Relaxed structures from a DFT study of Nb on Y's site in Y2O3 (Ia-3)

They can include metastable forms and reference structures, such as a clean host or a free molecule. Learned potentials proposed many of the starting structures, and made any amorphous part.

A periodic cell (NbO48Y31, charge +2), relaxed in r2SCAN:
80
Lattice="0 0 -10.6087 0 10.6087 0 10.6087 0 0" pbc="T T T"
Y 7.952 2.285 -10.596
Y 2.666 3.01 -10.56
O 9.257 9.332 -9.779
O 3.841 1.389 -9.571
O 6.822 3.915 -9.576
O 1.487 6.738 -9.572
O 9.783 1.345 -9.338
O 1.274 9.78 -9.261
O 1.038 3.842 -9.223
O 6.353 6.812 -9.249
O 4.192 9.121 -9.239
O 6.738 1.038 -9.123
O 3.924 4.26 -9.112
O 9.234 6.415 -9.124
Y 5.328 2.664 -8.296
Y 0.013 7.955 -8.328
Y 7.619 5.321 -7.957
Y 8.322 10.593 -7.956
Y 3.007 0.049 -7.945
Y 2.313 5.328 -7.947
Y 0.049 2.667 -7.601
Y 5.286 7.954 -7.623
O 1.388 1.041 -6.768
O 9.245 4.255 -6.814
O 3.917 6.36 -6.789
O 6.692 9.573 -6.827
O 4.259 1.5 -6.686
O 6.36 3.823 -6.692
O 1.034 6.823 -6.696
O 9.569 9.12 -6.74
O 9.121 1.373 -6.418
O 1.498 3.925 -6.351
O 6.785 6.689 -6.363
O 3.795 9.246 -6.357
Y 5.303 0 -5.307
Y 10.607 -0.001 -5.307
Y 2.664 2.314 -5.282
Y 7.953 2.988 -5.324
Y 5.303 5.304 -5.308
Y 10.607 5.305 -5.307
Y 2.654 7.62 -5.291
Y 7.943 8.293 -5.331
O 6.811 1.362 -4.257
O 3.822 3.919 -4.251
O 9.106 6.682 -4.263
O 1.487 9.236 -4.198
O 1.038 1.488 -3.872
O 9.572 3.784 -3.917
O 4.247 6.785 -3.922
O 6.348 9.108 -3.929
O 3.914 1.034 -3.787
O 6.689 4.248 -3.826
O 1.361 6.354 -3.799
O 9.219 9.568 -3.844
Y 5.319 2.654 -2.992
Y 10.558 7.944 -3.01
Y 2.281 0.011 -2.656
Y 2.987 5.288 -2.657
Y 8.292 5.281 -2.666
Y 7.6 10.559 -2.669
Y 10.592 2.656 -2.288
Y 5.279 7.945 -2.318
O 1.371 4.193 -1.49
O 6.681 6.349 -1.503
O 3.87 9.57 -1.491
O 9.331 0.826 -1.35
O 6.414 1.488 -1.375
O 4.253 3.796 -1.365
O 9.566 6.767 -1.391
O 0.834 9.257 -1.282
O 9.119 3.87 -1.041
O 3.784 6.694 -1.038
O 6.765 9.22 -1.045
O 1.345 1.276 -0.826
Y 7.943 7.601 -0.051
Y 5.304 5.305 -0.003
Y 10.607 5.305 -0.002
Y 2.652 8.324 -0.019
Nb 0 10.607 -0.004
Y 5.303 10.607 -0.002

A periodic cell (NbO48Y31, atomic moments summing to 1.6 μB), relaxed in r2SCAN:
80
Lattice="0 0 -10.6087 0 10.6087 0 10.6087 0 0" pbc="T T T"
Y 7.963 2.293 -10.593
Y 2.635 2.978 -10.598
O 3.821 1.381 -9.571
O 6.799 3.93 -9.566
O 1.494 6.694 -9.574
O 9.164 9.289 -9.631
O 9.569 1.469 -9.254
O 1.039 3.825 -9.23
O 6.35 6.812 -9.24
O 4.245 9.121 -9.233
O 1.343 9.623 -9.205
O 6.683 1.039 -9.113
O 3.918 4.258 -9.117
O 9.234 6.379 -9.119
Y 5.307 2.655 -8.303
Y 0.014 7.981 -8.336
Y 2.981 0.012 -7.976
Y 8.326 0.005 -7.976
Y 2.303 5.311 -7.956
Y 7.613 5.315 -7.962
Y 0.004 2.635 -7.634
Y 5.296 7.963 -7.616
O 1.379 1.037 -6.79
O 9.234 4.261 -6.811
O 3.923 6.348 -6.798
O 6.685 9.568 -6.809
O 4.253 1.494 -6.689
O 6.348 3.815 -6.687
O 1.037 6.81 -6.694
O 9.571 9.117 -6.707
O 9.118 1.378 -6.357
O 1.493 3.922 -6.352
O 6.795 6.686 -6.352
O 3.797 9.236 -6.354
Y 5.303 0 -5.308
Y 10.608 -0.001 -5.308
Y 2.649 2.303 -5.296
Y 7.96 2.997 -5.312
Y 5.303 5.304 -5.307
Y 10.608 5.304 -5.306
Y 2.646 7.612 -5.302
Y 7.957 8.306 -5.316
O 6.808 1.372 -4.26
O 3.812 3.923 -4.263
O 9.114 6.686 -4.263
O 1.487 9.231 -4.255
O 1.034 1.49 -3.906
O 9.569 3.797 -3.919
O 4.257 6.795 -3.927
O 6.352 9.114 -3.925
O 3.921 1.039 -3.805
O 6.684 4.259 -3.815
O 1.372 6.347 -3.803
O 9.227 9.572 -3.825
Y 5.309 2.645 -2.998
Y 10.601 7.973 -2.981
Y 2.994 5.293 -2.652
Y 8.304 5.298 -2.658
Y 2.281 10.604 -2.635
Y 7.624 10.595 -2.637
Y 10.594 2.628 -2.275
Y 5.301 7.952 -2.31
O 1.373 4.23 -1.495
O 6.689 6.349 -1.496
O 3.925 9.569 -1.501
O 9.261 0.986 -1.411
O 6.364 1.489 -1.381
O 4.256 3.795 -1.374
O 9.569 6.782 -1.383
O 1.041 9.135 -1.362
O 1.439 1.318 -0.979
O 9.112 3.913 -1.039
O 3.806 6.68 -1.048
O 6.786 9.227 -1.041
Y 5.303 0 -0.004
Y 5.302 5.305 -0.003
Y 10.608 5.304 -0.003
Y 7.973 7.629 -0.018
Y 2.644 8.316 -0.018
Nb 10.604 10.605 -0.006

A periodic cell (NbO48Y31, charge -2, atomic moments summing to 1.7 μB), relaxed in r2SCAN:
80
Lattice="0 0 -10.6087 0 10.6087 0 10.6087 0 0" pbc="T T T"
Y 7.981 7.643 -10.607
Nb 0.167 0.153 -10.451
Y 2.526 2.889 -10.471
O 3.967 1.398 -9.645
O 6.8 3.929 -9.574
O 1.497 6.687 -9.583
O 9.16 9.255 -9.566
O 9.464 1.536 -9.222
O 0.973 3.956 -9.206
O 6.345 6.814 -9.237
O 4.264 9.143 -9.243
O 6.7 1.021 -9.12
O 3.916 4.26 -9.094
O 9.214 6.362 -9.13
O 1.398 9.453 -9.071
Y 5.323 2.648 -8.323
Y 10.606 7.965 -8.316
Y 2.904 0.133 -8.089
Y 2.296 5.312 -7.958
Y 7.625 5.3 -7.963
Y 8.338 10.604 -7.987
Y 0.145 2.516 -7.716
Y 5.281 7.984 -7.62
O 9.242 4.267 -6.81
O 3.931 6.349 -6.796
O 6.691 9.562 -6.809
O 1.412 0.962 -6.652
O 4.273 1.511 -6.702
O 6.365 3.808 -6.688
O 1.045 6.79 -6.676
O 9.565 9.094 -6.669
O 9.156 1.362 -6.356
O 1.522 3.903 -6.346
O 6.794 6.68 -6.349
O 3.81 9.229 -6.338
Y 2.66 2.283 -5.295
Y 7.999 2.986 -5.335
Y 0.009 5.273 -5.322
Y 5.305 5.291 -5.312
Y 2.656 7.611 -5.306
Y 7.958 8.292 -5.307
Y -0.001 10.591 -5.278
Y 5.295 10.604 -5.333
O 6.826 1.369 -4.274
O 3.821 3.918 -4.256
O 9.125 6.673 -4.267
O 1.488 9.201 -4.247
O 1.034 1.487 -3.918
O 9.577 3.797 -3.927
O 4.269 6.78 -3.924
O 6.351 9.11 -3.932
O 3.943 1.033 -3.816
O 6.696 4.257 -3.826
O 1.384 6.331 -3.792
O 9.228 9.538 -3.799
Y 5.313 2.645 -2.993
Y 0.014 7.969 -2.963
Y 8.306 5.298 -2.661
Y 7.656 0 -2.636
Y 3.001 5.268 -2.62
Y 2.301 10.593 -2.643
Y 0.008 2.618 -2.28
Y 5.31 7.944 -2.312
O 9.268 1.041 -1.459
O 1.375 4.25 -1.462
O 6.686 6.338 -1.496
O 3.948 9.553 -1.511
O 6.372 1.475 -1.405
O 4.279 3.794 -1.375
O 9.55 6.807 -1.392
O 1.055 9.146 -1.351
O 1.548 1.385 -1.153
O 9.108 3.937 -1.052
O 6.818 9.214 -1.069
O 3.81 6.678 -1.042
Y 7.976 2.29 -0.014
Y 5.284 5.283 -0.002
Y 10.604 5.329 -0.012
Y 2.632 8.323 0
Y 5.341 10.595 -0.016

A periodic cell (NbO48Y31, charge -2, atomic moments summing to 2.8 μB), relaxed in r2SCAN:
80
Lattice="0 0 -10.6087 0 10.6087 0 10.6087 0 0" pbc="T T T"
Y 7.966 2.279 -10.604
Nb 0.102 0.08 -10.484
O 3.839 1.386 -9.596
O 6.788 3.924 -9.566
O 1.485 6.664 -9.593
O 9.147 9.238 -9.565
O 9.496 1.536 -9.211
O 1.033 3.84 -9.233
O 6.347 6.799 -9.235
O 4.273 9.127 -9.248
O 6.667 1.026 -9.126
O 3.92 4.26 -9.116
O 9.218 6.336 -9.121
O 1.415 9.454 -9.056
Y 5.307 2.645 -8.306
Y 10.598 7.968 -8.308
Y 2.943 0.028 -8.003
Y 2.303 5.31 -7.971
Y 8.322 10.603 -7.992
Y 7.618 5.277 -7.948
Y 0.02 2.61 -7.653
Y 5.294 7.965 -7.627
O 1.369 1.038 -6.751
O 9.248 4.254 -6.798
O 3.93 6.344 -6.801
O 6.671 9.559 -6.818
O 4.241 1.495 -6.705
O 6.35 3.796 -6.676
O 1.056 6.806 -6.694
O 9.549 9.118 -6.671
O 9.107 1.381 -6.415
O 1.511 3.932 -6.362
O 6.796 6.675 -6.356
O 3.786 9.231 -6.375
Y 2.648 2.302 -5.306
Y 0.006 5.316 -5.316
Y 5.319 5.29 -5.31
Y 2.642 7.631 -5.309
Y 7.953 8.299 -5.309
Y 5.281 10.604 -5.322
Y 10.531 0.07 -5.229
Y 8.036 2.94 -5.228
O 6.692 1.389 -4.32
O 3.815 3.932 -4.266
O 9.116 6.69 -4.275
O 1.473 9.235 -4.25
O 1.099 1.508 -3.926
O 9.621 3.916 -3.915
O 4.269 6.805 -3.934
O 6.346 9.13 -3.942
O 3.914 1.031 -3.817
O 6.694 4.259 -3.799
O 1.39 6.362 -3.814
O 9.216 9.486 -3.798
Y 5.29 2.641 -3.012
Y 0.006 7.972 -2.969
Y 7.692 0.081 -2.701
Y 8.316 5.313 -2.659
Y 2.289 0 -2.636
Y 2.985 5.296 -2.645
Y 10.518 2.55 -2.335
Y 5.322 7.976 -2.314
O 1.362 4.266 -1.502
O 6.684 6.355 -1.495
O 3.929 9.563 -1.505
O 6.355 1.502 -1.407
O 4.247 3.803 -1.378
O 9.563 6.788 -1.377
O 1.038 9.134 -1.35
O 9.26 0.96 -1.339
O 1.501 1.393 -1.117
O 9.089 3.909 -1.052
O 6.805 9.239 -1.052
O 3.813 6.685 -1.047
Y 5.315 0.001 -0.028
Y 2.592 2.957 -0.007
Y 5.3 5.299 -0.008
Y 10.599 5.282 -0.017
Y 7.976 7.645 -0.005
Y 2.625 8.318 -0.003

A periodic cell (NbO48Y31, charge -1, atomic moments summing to 2.3 μB), relaxed in r2SCAN:
80
Lattice="0 0 -10.6087 0 10.6087 0 10.6087 0 0" pbc="T T T"
Y 5.305 0 -10.606
O 3.82 1.382 -9.566
O 6.801 3.923 -9.571
O 1.498 6.683 -9.57
O 9.08 9.212 -9.511
O 9.561 1.482 -9.242
O 1.044 3.819 -9.229
O 6.349 6.805 -9.237
O 4.262 9.123 -9.224
O 6.683 1.04 -9.112
O 3.925 4.262 -9.115
O 9.232 6.341 -9.125
O 1.367 9.564 -9.131
Y 5.308 2.651 -8.309
Y 10.607 7.986 -8.331
Y 2.971 0.003 -7.981
Y 8.326 0.003 -7.976
Y 2.301 5.309 -7.96
Y 7.613 5.308 -7.97
Y 0 2.63 -7.639
Y 5.305 7.964 -7.615
O 1.381 1.044 -6.792
O 9.231 4.261 -6.808
O 3.925 6.348 -6.799
O 6.682 9.569 -6.799
O 4.261 1.495 -6.685
O 6.347 3.811 -6.684
O 1.041 6.804 -6.687
O 9.577 9.116 -6.678
O 6.797 6.682 -6.352
O 3.801 9.233 -6.351
O 9.122 1.387 -6.346
O 1.493 3.926 -6.349
Y 10.606 0.006 -5.305
Y 2.65 2.302 -5.303
Y 7.963 2.996 -5.304
Y 5.304 5.306 -5.306
Y 10.606 5.31 -5.307
Y 2.641 7.615 -5.301
Y 7.959 8.309 -5.312
Y 5.302 10.606 -5.301
O 6.801 1.374 -4.262
O 3.81 3.927 -4.263
O 9.107 6.685 -4.263
O 1.483 9.234 -4.271
O 1.041 1.499 -3.928
O 9.569 3.814 -3.927
O 4.259 6.798 -3.928
O 6.347 9.107 -3.926
O 3.923 1.041 -3.808
O 6.682 4.26 -3.813
O 1.373 6.349 -3.806
O 9.222 9.572 -3.837
Y 5.308 2.643 -2.996
Y 10.596 7.988 -2.972
Y 8.308 5.298 -2.65
Y 2.28 -0.001 -2.624
Y 2.997 5.307 -2.645
Y 7.638 10.598 -2.624
Y 0.002 2.633 -2.285
Y 5.298 7.96 -2.301
O 9.209 1.1 -1.533
O 1.386 4.264 -1.489
O 6.685 6.348 -1.503
O 3.932 9.579 -1.494
O 6.339 1.485 -1.378
O 4.259 3.802 -1.378
O 9.571 6.774 -1.387
O 1.099 9.079 -1.399
O 1.482 1.369 -1.048
O 9.117 3.933 -1.032
O 3.813 6.684 -1.04
O 6.774 9.224 -1.038
Nb 10.549 10.549 -0.061
Y 7.985 2.28 -0.004
Y 2.63 2.971 -0.001
Y 0.005 5.306 -0.003
Y 5.309 5.304 -0.004
Y 7.988 7.639 -0.013
Y 2.633 8.326 0.001

A periodic cell (NbO48Y31, charge +1, atomic moments summing to 0.8 μB), relaxed in r2SCAN:
80
Lattice="0 0 -10.6087 0 10.6087 0 10.6087 0 0" pbc="T T T"
Y 7.961 2.291 -10.596
Y 2.639 2.989 -10.581
O 9.224 9.315 -9.676
O 3.825 1.384 -9.575
O 6.808 3.925 -9.569
O 1.486 6.716 -9.571
O 9.672 1.381 -9.313
O 1.032 3.833 -9.232
O 6.35 6.819 -9.245
O 4.206 9.122 -9.237
O 1.289 9.682 -9.238
O 6.705 1.044 -9.12
O 3.916 4.258 -9.12
O 9.23 6.399 -9.122
Y 5.311 2.662 -8.3
Y 0.007 7.967 -8.324
Y 2.982 0.034 -7.968
Y 2.305 5.319 -7.954
Y 7.612 5.322 -7.96
Y 8.316 10.598 -7.967
Y 0.026 2.647 -7.626
Y 5.286 7.962 -7.619
O 1.376 1.038 -6.783
O 9.237 4.257 -6.818
O 3.917 6.358 -6.795
O 6.682 9.57 -6.815
O 4.249 1.495 -6.693
O 6.35 3.821 -6.69
O 1.038 6.816 -6.691
O 9.564 9.12 -6.713
O 9.117 1.377 -6.397
O 1.49 3.925 -6.356
O 6.787 6.691 -6.357
O 3.789 9.246 -6.357
Y 5.3 0.004 -5.307
Y 10.605 0.003 -5.307
Y 2.653 2.314 -5.296
Y 7.953 2.995 -5.321
Y 5.3 5.308 -5.308
Y 10.605 5.307 -5.307
Y 2.647 7.62 -5.294
Y 7.946 8.303 -5.319
O 6.811 1.37 -4.256
O 3.813 3.924 -4.258
O 9.112 6.693 -4.258
O 1.485 9.237 -4.216
O 1.037 1.495 -3.901
O 9.562 3.799 -3.924
O 4.25 6.794 -3.924
O 6.35 9.121 -3.922
O 3.918 1.046 -3.799
O 6.684 4.258 -3.821
O 1.362 6.358 -3.797
O 9.224 9.576 -3.832
Y 5.314 2.654 -2.995
Y 10.575 7.969 -2.989
Y 2.988 5.294 -2.655
Y 8.294 5.297 -2.662
Y 2.285 0.016 -2.649
Y 7.619 10.581 -2.646
Y 10.591 2.647 -2.29
Y 5.289 7.954 -2.314
O 1.37 4.215 -1.493
O 6.684 6.357 -1.496
O 3.895 9.571 -1.495
O 9.311 0.933 -1.377
O 6.393 1.492 -1.377
O 4.25 3.797 -1.369
O 9.568 6.783 -1.382
O 0.932 9.233 -1.301
O 9.113 3.9 -1.044
O 3.792 6.69 -1.046
O 6.774 9.232 -1.039
O 1.374 1.299 -0.937
Y 5.3 0.003 -0.003
Nb 10.608 0.003 -0.002
Y 5.301 5.308 -0.003
Y 10.605 5.308 -0.003
Y 7.96 7.628 -0.033
Y 2.641 8.323 -0.02

A periodic cell (NbO48Y31, charge +2), relaxed in r2SCAN:
80
Lattice="0 0 -10.6087 0 10.6087 0 10.6087 0 0" pbc="T T T"
Y 7.967 7.626 -10.608
Y 2.67 8.317 -10.602
O 6.784 3.932 -9.556
O 9.183 9.243 -9.561
O 1.492 6.736 -9.546
O 3.64 1.246 -9.372
O 9.556 1.5 -9.234
O 1.032 3.838 -9.24
O 6.318 6.83 -9.238
O 6.658 1.054 -9.118
O 3.919 4.213 -9.117
O 9.226 6.37 -9.099
O 4.19 9.258 -9.13
O 1.543 9.718 -8.967
Y 5.317 2.666 -8.286
Y 10.607 7.947 -8.278
Nb 3.021 0 -7.959
Y 8.306 0 -7.959
Y 2.308 5.305 -7.959
Y 7.615 5.304 -7.959
Y 10.607 2.662 -7.64
Y 5.316 7.943 -7.631
O 1.544 0.895 -6.953
O 4.19 1.35 -6.788
O 9.226 4.239 -6.818
O 3.918 6.395 -6.801
O 6.658 9.555 -6.8
O 6.319 3.778 -6.68
O 1.032 6.77 -6.678
O 9.555 9.108 -6.684
O 3.638 9.362 -6.545
O 9.183 1.365 -6.357
O 1.492 3.874 -6.373
O 6.784 6.677 -6.361
Y 5.337 0.001 -5.295
Y 2.67 2.293 -5.315
Y 7.968 2.983 -5.31
Y 5.3 5.308 -5.301
Y 10.601 5.285 -5.303
Y 2.608 7.596 -5.303
Y 7.959 8.282 -5.305
Y 0.004 10.562 -5.301
O 6.79 1.36 -4.288
O 3.803 3.91 -4.278
O 9.124 6.678 -4.259
O 1.513 9.223 -4.245
O 1.06 1.49 -3.983
O 9.557 3.802 -3.934
O 4.246 6.811 -3.937
O 6.338 9.118 -3.933
O 3.936 1.031 -3.848
O 6.678 4.252 -3.822
O 1.382 6.345 -3.826
O 9.245 9.567 -3.82
Y 5.302 2.658 -3.002
Y 0.002 7.947 -2.98
Y 2.322 0.001 -2.655
Y 7.621 0 -2.654
Y 2.995 5.304 -2.654
Y 8.291 5.304 -2.654
Y 0.002 2.662 -2.329
Y 5.302 7.951 -2.307
O 9.245 1.042 -1.489
O 1.382 4.263 -1.482
O 6.678 6.357 -1.487
O 3.936 9.578 -1.462
O 6.338 1.491 -1.376
O 4.246 3.798 -1.372
O 9.557 6.807 -1.375
O 1.06 9.119 -1.326
O 1.513 1.387 -1.063
O 9.124 3.93 -1.05
O 3.803 6.7 -1.032
O 6.789 9.25 -1.021
Y 0.005 0.046 -0.008
Y 5.335 0 -0.014
Y 7.96 2.327 -0.004
Y 2.609 3.013 -0.007
Y 5.3 5.301 -0.009
Y 10.601 5.324 -0.006

A periodic cell (NbO48Y31), relaxed in r2SCAN:
80
Lattice="0 0 -10.6087 0 10.6087 0 10.6087 0 0" pbc="T T T"
Y 0.051 0.092 -10.583
Y 7.947 7.631 -10.597
Y 2.679 8.331 -10.6
Y 2.556 2.964 -10.53
O 3.874 1.359 -9.62
O 6.78 3.943 -9.569
O 1.485 6.757 -9.562
O 9.172 9.255 -9.57
O 9.526 1.526 -9.248
O 0.966 3.932 -9.231
O 6.295 6.843 -9.238
O 6.699 1.054 -9.126
O 3.896 4.235 -9.106
O 9.21 6.386 -9.098
O 4.133 9.322 -9.141
O 1.467 9.678 -8.996
Y 5.326 2.662 -8.334
Y 0 7.965 -8.288
Nb 2.767 0.365 -8.245
Y 8.316 0.01 -7.966
Y 2.281 5.321 -7.956
Y 7.595 5.327 -7.956
Y 0.06 2.612 -7.673
Y 5.226 8.02 -7.583
O 4.064 1.359 -6.912
O 1.442 0.906 -6.842
O 9.215 4.259 -6.824
O 3.903 6.318 -6.804
O 6.699 9.579 -6.828
O 6.313 3.764 -6.686
O 1.017 6.782 -6.678
O 9.565 9.109 -6.684
O 9.166 1.369 -6.358
O 1.489 3.884 -6.362
O 6.766 6.686 -6.35
O 3.956 9.069 -6.091
Y 2.653 2.281 -5.322
Y 7.973 2.983 -5.324
Y 5.286 5.296 -5.311
Y 10.593 5.288 -5.317
Y 2.651 7.578 -5.272
Y 7.946 8.294 -5.317
Y 0.001 10.566 -5.296
Y 5.289 10.57 -5.347
O 6.807 1.378 -4.277
O 3.795 3.892 -4.278
O 9.112 6.686 -4.267
O 1.476 9.205 -4.229
O 1.046 1.495 -3.981
O 3.933 1.045 -3.867
O 9.553 3.809 -3.939
O 4.26 6.733 -3.891
O 6.361 9.124 -3.931
O 6.676 4.257 -3.825
O 1.354 6.31 -3.776
O 9.236 9.563 -3.817
Y 5.303 2.646 -3
Y 0.001 7.953 -2.976
Y 7.624 0.01 -2.67
Y 8.281 5.311 -2.663
Y 2.328 10.599 -2.676
Y 2.993 5.271 -2.626
Y 0 2.668 -2.336
Y 5.305 7.945 -2.332
O 9.251 1.062 -1.493
O 1.36 4.259 -1.466
O 6.667 6.347 -1.489
O 3.95 9.568 -1.493
O 6.354 1.486 -1.385
O 4.251 3.792 -1.367
O 9.53 6.826 -1.38
O 1.063 9.13 -1.325
O 1.51 1.392 -1.135
O 9.111 3.95 -1.058
O 6.811 9.229 -1.051
O 3.796 6.703 -1.02
Y 7.957 2.333 -0.021
Y 5.273 5.304 0
Y 10.592 5.351 -0.018
Y 5.357 10.588 -0.001

A periodic cell (NbO48Y31, atomic moments summing to 1.6 μB), relaxed in r2SCAN:
80
Lattice="0 0 -10.6087 0 10.6087 0 10.6087 0 0" pbc="T T T"
Y 0.018 0.02 -10.599
Y 2.645 2.988 -10.6
Y 5.299 5.303 -10.606
Y 7.959 7.616 -10.605
Y 2.663 8.329 -10.59
Y 5.293 10.604 -10.584
O 6.792 3.928 -9.569
O 1.496 6.704 -9.562
O 9.143 9.237 -9.568
O 3.733 1.323 -9.512
O 9.559 1.502 -9.233
O 1.037 3.82 -9.237
O 6.339 6.807 -9.23
O 4.268 9.123 -9.227
O 6.682 1.045 -9.117
O 3.92 4.248 -9.112
O 9.233 6.361 -9.107
O 1.436 9.633 -9.069
Y 5.287 2.631 -8.294
Y 0.02 7.973 -8.297
Nb 3.008 -0.001 -7.959
Y 8.308 -0.001 -7.958
Y 2.304 5.305 -7.959
Y 7.607 5.305 -7.959
Y 0.02 2.636 -7.621
Y 5.286 7.977 -7.625
O 1.434 0.979 -6.847
O 9.232 4.249 -6.81
O 3.919 6.361 -6.804
O 6.681 9.563 -6.801
O 4.269 1.485 -6.691
O 6.34 3.801 -6.688
O 1.037 6.79 -6.682
O 9.56 9.107 -6.685
O 1.496 3.906 -6.357
O 3.729 9.287 -6.406
O 9.142 1.372 -6.349
O 6.792 6.681 -6.349
Y 5.292 0.005 -5.333
Y 2.663 2.28 -5.328
Y 7.96 2.994 -5.311
Y 5.299 5.305 -5.312
Y 10.607 5.296 -5.309
Y 2.644 7.621 -5.316
Y 7.951 8.297 -5.304
Y 0.017 10.589 -5.318
O 6.791 1.374 -4.277
O 3.805 3.919 -4.271
O 9.117 6.679 -4.263
O 1.493 9.221 -4.249
O 1.041 1.488 -3.947
O 9.563 3.809 -3.93
O 4.258 6.807 -3.935
O 6.338 9.115 -3.931
O 3.925 1.034 -3.82
O 6.68 4.262 -3.818
O 1.38 6.343 -3.82
O 9.233 9.567 -3.816
Y 5.3 2.649 -3.006
Y 0.001 7.955 -2.993
Y 2.306 0 -2.655
Y 7.603 0.001 -2.655
Y 2.999 5.305 -2.654
Y 8.297 5.303 -2.654
Y -0.001 2.653 -2.316
Y 5.299 7.96 -2.303
O 9.233 1.041 -1.491
O 1.379 4.264 -1.492
O 6.68 6.348 -1.492
O 3.926 9.577 -1.488
O 6.338 1.493 -1.379
O 4.258 3.802 -1.375
O 9.561 6.8 -1.379
O 1.04 9.121 -1.362
O 1.494 1.387 -1.06
O 9.118 3.929 -1.044
O 3.807 6.69 -1.037
O 6.792 9.234 -1.034
Y 7.95 2.312 -0.005
Y 10.607 5.314 -0.001

A periodic cell (NbO48Y31, charge -2, atomic moments summing to 1.5 μB), relaxed in r2SCAN:
80
Lattice="0 0 -10.6087 0 10.6087 0 10.6087 0 0" pbc="T T T"
Y 5.282 0.01 -10.554
Y 5.286 5.323 -10.603
Y 10.599 5.337 -10.598
Y 7.981 7.624 -10.578
Y 2.67 8.353 -10.564
O 3.956 1.535 -9.813
O 6.771 3.927 -9.573
O 1.494 6.719 -9.575
O 9.157 9.247 -9.567
O 9.548 1.523 -9.255
O 1.024 3.834 -9.251
O 6.339 6.816 -9.229
O 1.415 9.72 -9.163
O 6.702 1.039 -9.1
O 3.903 4.293 -9.119
O 9.222 6.337 -9.107
O 4.213 9.159 -9.131
Y 5.231 2.588 -8.327
Y 0.139 8.066 -8.219
Y 8.318 0.001 -7.955
Y 2.275 5.302 -7.96
Y 7.599 5.302 -7.959
Y 10.6 2.658 -7.635
Y 5.295 7.976 -7.586
Nb 2.729 10.216 -7.609
O 1.388 1.107 -6.944
O 9.2 4.251 -6.794
O 3.896 6.334 -6.814
O 6.713 9.571 -6.806
O 4.213 1.383 -6.72
O 6.314 3.784 -6.687
O 0.935 6.653 -6.699
O 9.495 9.084 -6.69
O 9.144 1.362 -6.361
O 1.486 3.898 -6.347
O 6.788 6.672 -6.342
O 3.998 9.159 -6.176
Y 2.666 2.266 -5.358
Y 2.536 7.693 -5.445
Y 0.163 10.481 -5.439
Y 5.346 0.022 -5.321
Y 7.951 2.978 -5.326
Y 5.268 5.317 -5.314
Y 10.596 5.266 -5.289
Y 7.959 8.294 -5.295
O 3.794 3.914 -4.285
O 6.823 1.391 -4.245
O 9.101 6.663 -4.245
O 1.516 9.2 -4.125
O 1.067 1.465 -3.977
O 9.531 3.782 -3.923
O 4.275 6.8 -3.926
O 6.376 9.126 -3.912
O 3.952 1.047 -3.803
O 6.67 4.266 -3.818
O 1.355 6.348 -3.838
O 9.26 9.546 -3.828
Y 5.301 2.659 -2.989
Y 0.005 7.959 -2.978
Y 2.996 5.35 -2.693
Y 7.636 10.601 -2.655
Y 2.327 0.007 -2.638
Y 8.284 5.301 -2.65
Y 0.008 2.647 -2.343
Y 5.301 7.966 -2.317
O 9.236 1.062 -1.508
O 1.359 4.294 -1.536
O 6.681 6.352 -1.486
O 3.939 9.568 -1.468
O 6.365 1.49 -1.389
O 4.263 3.874 -1.417
O 9.551 6.803 -1.372
O 1.038 9.122 -1.339
O 1.483 1.413 -1.081
O 9.114 3.93 -1.047
O 3.803 6.715 -1.033
O 6.82 9.229 -1.038
Y 0.011 0.039 -0.007
Y 7.939 2.317 -0.007
Y 2.656 3.028 -0.031

A periodic cell (NbO48Y31, charge -1, atomic moments summing to 0.8 μB), relaxed in r2SCAN:
80
Lattice="0 0 -10.6087 0 10.6087 0 10.6087 0 0" pbc="T T T"
Y 7.946 7.634 -10.597
Y 2.672 8.338 -10.584
Y 5.35 10.578 -10.603
Y 0.101 0.113 -10.535
Y 2.539 2.934 -10.488
O 3.905 1.36 -9.669
O 6.78 3.945 -9.575
O 1.484 6.736 -9.572
O 9.145 9.26 -9.563
O 9.503 1.533 -9.239
O 0.941 3.953 -9.225
O 6.303 6.837 -9.235
O 4.175 9.281 -9.165
O 6.697 1.052 -9.123
O 3.891 4.251 -9.107
O 9.206 6.387 -9.108
O 1.42 9.6 -9.047
Nb 2.719 0.413 -8.251
Y 5.303 2.652 -8.328
Y 0.005 7.98 -8.298
Y 8.311 0.013 -7.964
Y 2.277 5.322 -7.958
Y 7.596 5.32 -7.96
Y 0.103 2.582 -7.689
Y 5.223 8.023 -7.59
O 1.437 0.864 -6.794
O 4.146 1.42 -6.835
O 9.22 4.267 -6.824
O 3.903 6.316 -6.802
O 6.698 9.576 -6.826
O 6.324 3.781 -6.692
O 1.018 6.786 -6.68
O 9.556 9.105 -6.678
O 9.168 1.37 -6.355
O 1.49 3.889 -6.354
O 6.769 6.687 -6.35
O 3.953 9.077 -6.097
Y 5.283 10.593 -5.361
Y 2.668 2.279 -5.333
Y 7.976 2.989 -5.336
Y 5.29 5.296 -5.313
Y 10.593 5.285 -5.324
Y 2.652 7.58 -5.278
Y 7.938 8.296 -5.31
Y 10.601 10.565 -5.287
O 6.815 1.383 -4.275
O 3.799 3.896 -4.277
O 9.111 6.684 -4.272
O 1.475 9.201 -4.23
O 1.042 1.49 -3.979
O 3.935 1.046 -3.853
O 9.552 3.811 -3.942
O 4.259 6.735 -3.893
O 6.359 9.124 -3.93
O 6.678 4.258 -3.826
O 1.355 6.312 -3.776
O 9.232 9.557 -3.808
Y 5.3 2.646 -2.996
Y 0 7.956 -2.973
Y 7.625 0.01 -2.662
Y 8.28 5.316 -2.667
Y 2.327 10.601 -2.674
Y 2.993 5.263 -2.62
Y 0.001 2.663 -2.337
Y 5.306 7.947 -2.33
O 9.248 1.073 -1.495
O 1.356 4.26 -1.462
O 6.666 6.342 -1.492
O 3.95 9.562 -1.501
O 6.358 1.484 -1.391
O 4.26 3.797 -1.371
O 9.526 6.83 -1.385
O 1.064 9.134 -1.341
O 1.51 1.399 -1.159
O 9.102 3.953 -1.065
O 6.816 9.223 -1.061
O 3.795 6.697 -1.027
Y 7.952 2.329 -0.021
Y 5.269 5.301 0.001
Y 10.588 5.354 -0.021
